Relaxed structures: MgHgZn2Se2S2

In MgHgZn2Se2S2, every Hg atom was replaced by Cd or Pb. Each began in the structure of MgHgZn2Se2S2, and the atoms and the lattice relaxed within its symmetry.

MgHgZn2Se2S2 (Cm), relaxed in PBEsol:
{"group": "Cm", "cell": {"a": 14.998, "b": 4.008, "c": 6.914, "beta": 117.45}, "sites": [["Hg", "2a", 0.2562, 0, 0.9211], ["Mg", "2a", 0.2506, 0.5, 0.4297], ["S", "2a", 0.1818, 0, 0.5095], ["S", "2a", 0.4382, 0.5, 0.5991], ["Se", "2a", 0.1736, 0.5, 0.0172], ["Se", "2a", 0.4504, 0, 0.1158], ["Zn", "2a", 0.0065, 0, 0.35], ["Zn", "2a", 0.4927, 0, 0.8077]]}

MgHgZn2Se2S2 (Cm), relaxed in HISS+SOC:
{"group": "Cm", "cell": {"a": 15.004, "b": 4.022, "c": 6.95, "beta": 117.58}, "sites": [["Hg", "2a", 0.2547, 0, 0.9179], ["Mg", "2a", 0.2505, 0.5, 0.4284], ["S", "2a", 0.1829, 0, 0.51], ["S", "2a", 0.4381, 0.5, 0.6004], ["Se", "2a", 0.1756, 0.5, 0.0176], ["Se", "2a", 0.4488, 0, 0.1151], ["Zn", "2a", 0.006, 0, 0.3496], ["Zn", "2a", 0.4935, 0, 0.811]]}

MgCdZn2Se2S2 (Cm), relaxed in PBEsol:
{"group": "Cm", "cell": {"a": 14.934, "b": 4.004, "c": 6.931, "beta": 117.6}, "sites": [["Cd", "2a", 0.2525, 0, 0.9135], ["Mg", "2a", 0.2513, 0.5, 0.4282], ["S", "2a", 0.1826, 0, 0.5099], ["S", "2a", 0.4397, 0.5, 0.6026], ["Se", "2a", 0.1759, 0.5, 0.0176], ["Se", "2a", 0.4483, 0, 0.1156], ["Zn", "2a", 0.0059, 0, 0.3494], ["Zn", "2a", 0.4937, 0, 0.8131]]}

MgCdZn2Se2S2 (Cm), relaxed in r2SCAN:
{"group": "Cm", "cell": {"a": 15.012, "b": 4.027, "c": 6.98, "beta": 117.64}, "sites": [["Cd", "2a", 0.2523, 0, 0.9131], ["Mg", "2a", 0.2508, 0.5, 0.4262], ["S", "2a", 0.1835, 0, 0.5094], ["S", "2a", 0.4389, 0.5, 0.6022], ["Se", "2a", 0.1759, 0.5, 0.018], ["Se", "2a", 0.4485, 0, 0.1168], ["Zn", "2a", 0.0063, 0, 0.3502], ["Zn", "2a", 0.4937, 0, 0.8142]]}

MgCdZn2Se2S2 (Cm), relaxed in HSE06:
{"group": "Cm", "cell": {"a": 15.045, "b": 4.044, "c": 7.017, "beta": 117.73}, "sites": [["Cd", "2a", 0.2517, 0, 0.9126], ["Mg", "2a", 0.2506, 0.5, 0.4263], ["S", "2a", 0.1844, 0, 0.5106], ["S", "2a", 0.4386, 0.5, 0.6018], ["Se", "2a", 0.1768, 0.5, 0.0191], ["Se", "2a", 0.4481, 0, 0.116], ["Zn", "2a", 0.0061, 0, 0.3494], ["Zn", "2a", 0.4937, 0, 0.8143]]}

MgCdZn2Se2S2 (Cm), relaxed in HISS+SOC:
{"group": "Cm", "cell": {"a": 14.973, "b": 4.021, "c": 6.975, "beta": 117.69}, "sites": [["Cd", "2a", 0.2518, 0, 0.9126], ["Mg", "2a", 0.2508, 0.5, 0.4265], ["S", "2a", 0.1839, 0, 0.5106], ["S", "2a", 0.4391, 0.5, 0.6023], ["Se", "2a", 0.1767, 0.5, 0.0184], ["Se", "2a", 0.4479, 0, 0.1158], ["Zn", "2a", 0.006, 0, 0.3492], ["Zn", "2a", 0.4939, 0, 0.8146]]}

MgPbZn2Se2S2 (Cm), relaxed in r2SCAN:
{"group": "Cm", "cell": {"a": 13.864, "b": 3.922, "c": 6.946, "beta": 100.35}, "sites": [["Mg", "2a", 0.2253, 0, 0.6545], ["Pb", "2a", 0.2368, 0.5, 0.1765], ["S", "2a", 0.0628, 0, 0.3227], ["S", "2a", 0.3177, 0.5, 0.5617], ["Se", "2a", 0.0695, 0.5, 0.7875], ["Se", "2a", 0.3383, 0, 0.0126], ["Zn", "2a", 0.0133, 0.5, 0.1305], ["Zn", "2a", 0.4861, 0.5, 0.6041]]}

MgPbZn2Se2S2 (Cm), relaxed in HSE06:
{"group": "Cm", "cell": {"a": 13.917, "b": 3.932, "c": 6.956, "beta": 100.27}, "sites": [["Mg", "2a", 0.2264, 0, 0.6545], ["Pb", "2a", 0.2366, 0.5, 0.1765], ["S", "2a", 0.0635, 0, 0.3224], ["S", "2a", 0.3173, 0.5, 0.5608], ["Se", "2a", 0.0701, 0.5, 0.7883], ["Se", "2a", 0.3371, 0, 0.013], ["Zn", "2a", 0.0127, 0.5, 0.1299], ["Zn", "2a", 0.4863, 0.5, 0.6046]]}

MgPbZn2Se2S2 (Cm), relaxed in HISS+SOC:
{"group": "Cm", "cell": {"a": 13.903, "b": 3.908, "c": 6.901, "beta": 100.46}, "sites": [["Mg", "2a", 0.2244, 0, 0.6507], ["Pb", "2a", 0.239, 0.5, 0.1747], ["S", "2a", 0.0628, 0, 0.3247], ["S", "2a", 0.3169, 0.5, 0.56], ["Se", "2a", 0.068, 0.5, 0.7886], ["Se", "2a", 0.3385, 0, 0.0146], ["Zn", "2a", 0.0152, 0.5, 0.1317], ["Zn", "2a", 0.4852, 0.5, 0.605]]}

MgPbZn2Se2S2 (Cm), held on the lattice of MgHgZn2Se2S2, relaxed in PBEsol:
{"group": "Cm", "cell": {"a": 14.998, "b": 4.008, "c": 6.914, "beta": 117.45}, "sites": [["Mg", "2a", 0.2162, 0.5, 0.3733], ["Pb", "2a", 0.2815, 0, 0.9772], ["S", "2a", 0.1951, 0, 0.5436], ["S", "2a", 0.4161, 0.5, 0.5686], ["Se", "2a", 0.0021, 0.5, 0.1695], ["Se", "2a", 0.1526, 0.5, 0.9569], ["Zn", "2a", 0.0167, 0, 0.3869], ["Zn", "2a", 0.4697, 0, 0.7741]]}

MgPbZn2Se2S2 (Cm), held on the lattice of MgHgZn2Se2S2, relaxed in r2SCAN:
{"group": "Cm", "cell": {"a": 15.078, "b": 4.029, "c": 6.963, "beta": 117.46}, "sites": [["Mg", "2a", 0.2847, 0, 0.9429], ["Pb", "2a", 0.22, 0.5, 0.4126], ["S", "2a", 0.0832, 0, 0.7362], ["S", "2a", 0.3045, 0.5, 0.1501], ["Se", "2a", 0.3465, 0, 0.6533], ["Se", "2a", 0.4994, 0, 0.169], ["Zn", "2a", 0.0286, 0.5, 0.8332], ["Zn", "2a", 0.4831, 0.5, 0.3527]]}

MgPbZn2Se2S2 (Cm), held on the lattice of MgHgZn2Se2S2, relaxed in HSE06:
{"group": "Cm", "cell": {"a": 15.097, "b": 4.048, "c": 7.003, "beta": 117.63}, "sites": [["Mg", "2a", 0.2151, 0.5, 0.3753], ["Pb", "2a", 0.279, 0, 0.9684], ["S", "2a", 0.1952, 0, 0.5403], ["S", "2a", 0.4168, 0.5, 0.5706], ["Se", "2a", 0.0009, 0.5, 0.17], ["Se", "2a", 0.1552, 0.5, 0.9647], ["Zn", "2a", 0.0157, 0, 0.3842], ["Zn", "2a", 0.4721, 0, 0.7765]]}

MgPbZn2Se2S2 (Cm), held on the lattice of MgHgZn2Se2S2, relaxed in HISS+SOC:
{"group": "Cm", "cell": {"a": 15.005, "b": 4.022, "c": 6.949, "beta": 117.58}, "sites": [["Mg", "2a", 0.216, 0.5, 0.3759], ["Pb", "2a", 0.278, 0, 0.969], ["S", "2a", 0.1956, 0, 0.5429], ["S", "2a", 0.4172, 0.5, 0.5709], ["Se", "2a", 0.0018, 0.5, 0.1703], ["Se", "2a", 0.1547, 0.5, 0.9613], ["Zn", "2a", 0.0154, 0, 0.3831], ["Zn", "2a", 0.4712, 0, 0.7767]]}
